Computed properties of Ce3NiSn (Pm-3m)

This crystal was derived from La3CoSn (Pm-3m) by replacing La by Ce, then replacing Co by Ni.

We optimised the atoms and lattice with plane-wave PBEsol in VASP, keeping the symmetry. For comparison we relaxed it with the hybrid HSE06 (our DFT code) and the machine-learned potential SevenNet-l3i5.

Computing times, on virtual CPUs of a shared AMD EPYC server
Method | k-points | One run
PBEsol (VASP) | 8×8×8 | not given
v2-sregTM (VASP) | 8×8×8 | not given
HSE06 (our DFT code) | 7×7×7 | 4.3 min on 16 CPUs
SevenNet-l3i5 | n/a | under 1 s on 1 CPU
One run is the wall time to compute the 5-atom cell from scratch, at fixed geometry with those k-points, plus any analysis of its bands, orbitals and charges, which differs between methods.

A machine-learned potential finds that this structure, once disturbed, distorts and gains at least 38 meV per atom. HSE06 tends to make a metal's bands too wide and its moments too large, so a GGA is often nearer to measurement. Bulk Ce3NiSn was computed with parallel spins. At its relaxed geometry under PBEsol, the lower of two antiparallel starts ends within 15 meV per magnetic atom, so the true order is left open.

Property | Method and value
Formation energy (eV/atom) | PBEsol gives −0.166, SevenNet-l3i5 gives −0.241
Spin moment per atom (μB) | PBEsol gives 0.45, HSE06 gives 0.73
Volume per atom (Å³) | PBEsol gives 26.96, SevenNet-l3i5 gives 29.75
Bulk modulus (GPa) | SevenNet-l3i5 gives 55

It has no band gap in PBEsol, and the states at the Fermi level are mainly Ce f. It has none in HSE06 either. r2SCAN in the program GPAW has no result, as it didn't converge within the allowed steps. r2SCAN in our DFT code has no result, as it didn't converge within the allowed steps.

At 0 K, PBEsol finds no imaginary vibration at the zone centre, though SevenNet-l3i5 finds it unstable, with imaginary vibration at the zone centre (down to 60i cm⁻¹).

data_Ce3NiSn
_symmetry_space_group_name_H-M 'Pm-3m'
_symmetry_Int_Tables_number 221
_cell_length_a 5.127
_cell_length_b 5.127
_cell_length_c 5.127
_cell_angle_alpha 90
_cell_angle_beta 90
_cell_angle_gamma 90
loop_
_atom_site_label
_atom_site_fract_x
_atom_site_fract_y
_atom_site_fract_z
Ni1 0.5 0.5 0.5
Sn1 0 0 0
Ce1 0 0.5 0.5